Relaxed structures: SnTe

One point defect at a time was put into SnTe: Te vacancy; Sn-on-Te antisite. The perfect cell has 32 atoms. Its lattice was held, and the atoms relaxed.

A neutral Sn-on-Te antisite in SnTe (Fm-3m), 32-atom cell, relaxed in PBEsol (VASP):
{"group": "Im-3m", "cell": {"a": 12.579}, "sites": [["Sn", "2a", 0, 0, 0], ["Sn", "8c", 0.25, 0.25, 0.25], ["Sn", "12d", 0, 0.25, 0.5], ["Sn", "12e", 0, 0, 0.243], ["Te", "6b", 0, 0, 0.5], ["Te", "24h", 0, 0.25, 0.25]]}
